Relaxed structures: SrLa2AlO

One point defect at a time was put into SrLa2AlO: O vacancy; La vacancy. The perfect cell has 30 atoms. Its lattice was held, and the atoms relaxed.

SrLa2AlO (P4/mmm), relaxed in PBEsol:
{"group": "P4/mmm", "cell": {"a": 4.991, "c": 5.024}, "sites": [["Al", "1c", 0.5, 0.5, 0], ["La", "2e", 0, 0.5, 0.5], ["O", "1b", 0, 0, 0.5], ["Sr", "1a", 0, 0, 0]]}

SrLa2AlO (P4/mmm), relaxed in r2SCAN+D3(BJ)-ATM:
{"group": "P4/mmm", "cell": {"a": 5.046, "c": 5.057}, "sites": [["Al", "1c", 0.5, 0.5, 0], ["La", "2e", 0, 0.5, 0.5], ["O", "1b", 0, 0, 0.5], ["Sr", "1a", 0, 0, 0]]}

A neutral O vacancy in SrLa2AlO (P4/mmm), 30-atom cell, relaxed in r2SCAN:
{"group": "C2/m", "cell": {"a": 14.348, "b": 10.128, "c": 11.354, "beta": 108.61}, "sites": [["Al", "4f", 0.25, 0.25, 0.5], ["Al", "8j", 0.0842, 0.2499, 0.8336], ["La", "2a", 0, 0, 0], ["La", "2b", 0, 0.5, 0], ["La", "4h", 0, 0.2552, 0.5], ["La", "4i", 0.168, 0.5, 0.667], ["La", "4i", 0.1709, 0, 0.6708], ["La", "8j", 0.1659, 0.2492, 0.1658], ["O", "2d", 0, 0.5, 0.5], ["O", "4i", 0.1641, 0.5, 0.1645], ["O", "4i", 0.1665, 0, 0.1654], ["Sr", "4i", 0.0823, 0.5, 0.3324], ["Sr", "4i", 0.0831, 0, 0.3325], ["Sr", "4i", 0.2495, 0.5, 0.9998]]}

A neutral O vacancy in SrLa2AlO (P4/mmm), 30-atom cell, relaxed in PBEsol:
{"group": "C2/m", "cell": {"a": 14.164, "b": 9.983, "c": 11.219, "beta": 108.77}, "sites": [["Al", "4f", 0.25, 0.25, 0.5], ["Al", "8j", 0.0842, 0.2499, 0.8334], ["La", "2a", 0, 0, 0], ["La", "2b", 0, 0.5, 0], ["La", "4h", 0, 0.2556, 0.5], ["La", "4i", 0.1681, 0.5, 0.6669], ["La", "4i", 0.171, 0, 0.6711], ["La", "8j", 0.166, 0.2492, 0.1661], ["O", "2d", 0, 0.5, 0.5], ["O", "4i", 0.1645, 0.5, 0.1649], ["O", "4i", 0.1663, 0, 0.1656], ["Sr", "4i", 0.0822, 0.5, 0.3323], ["Sr", "4i", 0.0829, 0, 0.3328], ["Sr", "4i", 0.2495, 0.5, 0.9997]]}

A neutral O vacancy in SrLa2AlO (P4/mmm), 30-atom cell, relaxed in r2SCAN+D3(BJ)-ATM:
{"group": "C2/m", "cell": {"a": 14.289, "b": 10.092, "c": 11.303, "beta": 108.55}, "sites": [["Al", "4f", 0.25, 0.25, 0.5], ["Al", "8j", 0.0841, 0.2499, 0.8336], ["La", "2a", 0, 0, 0], ["La", "2b", 0, 0.5, 0], ["La", "4h", 0, 0.2545, 0.5], ["La", "4i", 0.1678, 0.5, 0.6669], ["La", "4i", 0.1703, 0, 0.6704], ["La", "8j", 0.166, 0.2493, 0.166], ["O", "2d", 0, 0.5, 0.5], ["O", "4i", 0.1643, 0.5, 0.1647], ["O", "4i", 0.1665, 0, 0.1656], ["Sr", "4i", 0.0824, 0.5, 0.3325], ["Sr", "4i", 0.0831, 0, 0.3328], ["Sr", "4i", 0.2495, 0.5, 0.9998]]}

A neutral La vacancy in SrLa2AlO (P4/mmm), 30-atom cell, relaxed in r2SCAN:
{"group": "C2/m", "cell": {"a": 14.348, "b": 10.128, "c": 11.354, "beta": 108.61}, "sites": [["Al", "4i", 0.0813, 0, 0.8325], ["Al", "4i", 0.0899, 0.5, 0.8528], ["Al", "4i", 0.2355, 0, 0.4957], ["La", "2c", 0, 0, 0.5], ["La", "4g", 0, 0.2605, 0], ["La", "4i", 0.1535, 0, 0.1667], ["La", "4i", 0.1844, 0.5, 0.1747], ["La", "8j", 0.1627, 0.2765, 0.6591], ["O", "4h", 0, 0.2392, 0.5], ["O", "8j", 0.1704, 0.2499, 0.1736], ["Sr", "4e", 0.25, 0.25, 0], ["Sr", "8j", 0.0804, 0.2751, 0.3359]]}

A neutral La vacancy in SrLa2AlO (P4/mmm), 30-atom cell, relaxed in PBEsol:
{"group": "C2/m", "cell": {"a": 14.164, "b": 9.983, "c": 11.219, "beta": 108.77}, "sites": [["Al", "4i", 0.082, 0, 0.8314], ["Al", "4i", 0.0903, 0.5, 0.8527], ["Al", "4i", 0.2343, 0, 0.4962], ["La", "2c", 0, 0, 0.5], ["La", "4g", 0, 0.2574, 0], ["La", "4i", 0.1547, 0, 0.1689], ["La", "4i", 0.1811, 0.5, 0.1715], ["La", "8j", 0.1635, 0.2712, 0.6604], ["O", "4h", 0, 0.2409, 0.5], ["O", "8j", 0.1692, 0.2494, 0.1729], ["Sr", "4e", 0.25, 0.25, 0], ["Sr", "8j", 0.0801, 0.2768, 0.3365]]}

A neutral La vacancy in SrLa2AlO (P4/mmm), 30-atom cell, relaxed in r2SCAN+D3(BJ)-ATM:
{"group": "C2/m", "cell": {"a": 14.289, "b": 10.092, "c": 11.303, "beta": 108.55}, "sites": [["Al", "4i", 0.0813, 0, 0.8323], ["Al", "4i", 0.0899, 0.5, 0.8526], ["Al", "4i", 0.2354, 0, 0.4958], ["La", "2c", 0, 0, 0.5], ["La", "4g", 0, 0.2603, 0], ["La", "4i", 0.1534, 0, 0.1666], ["La", "4i", 0.1845, 0.5, 0.1748], ["La", "8j", 0.1626, 0.277, 0.6591], ["O", "4h", 0, 0.2398, 0.5], ["O", "8j", 0.1703, 0.2499, 0.1735], ["Sr", "4e", 0.25, 0.25, 0], ["Sr", "8j", 0.0804, 0.2756, 0.3359]]}
